Relaxed structures: WO3

One point defect at a time was put into WO3: O vacancy (next to 2 W); W interstitial. The perfect cell has 32 atoms. Its lattice was held, and the atoms relaxed.

A neutral O vacancy (next to 2 W) in WO3 (P4/nmm), 32-atom cell, relaxed in PBEsol (VASP):
{"group": "C2/m", "cell": {"a": 7.828, "b": 15.097, "c": 8.503, "beta": 117.41}, "sites": [["O", "2b", 0, 0.5, 0], ["O", "4f", 0.25, 0.25, 0.5], ["O", "4g", 0, 0.2531, 0], ["O", "4i", 0.1325, 0, 0.7617], ["O", "4i", 0.136, 0.5, 0.755], ["O", "4i", 0.2418, 0, 0.5052], ["O", "8j", 0.1193, 0.2485, 0.75], ["O", "8j", 0.1203, 0.121, 0.231], ["O", "8j", 0.1243, 0.3757, 0.2516], ["W", "4i", 0.094, 0.5, 0.2411], ["W", "4i", 0.1121, 0, 0.2722], ["W", "8j", 0.1501, 0.2512, 0.2488]]}

A neutral W interstitial in WO3 (P4/nmm), 32-atom cell, spin-polarized, relaxed in PBEsol (VASP):
{"group": "I-4m2", "cell": {"a": 10.675, "c": 7.828}, "sites": [["O", "8g", 0.1253, 0.1253, 0.5], ["O", "8g", 0.1256, 0.1256, 0], ["O", "8i", 0, 0.2365, 0.2422], ["O", "8i", 0, 0.3039, 0.7487], ["O", "16j", 0.1244, 0.3747, 0.4767], ["W", "2d", 0, 0.5, 0.75], ["W", "8i", 0, 0.2488, 0.472], ["W", "8i", 0, 0.2512, 0.996]]}
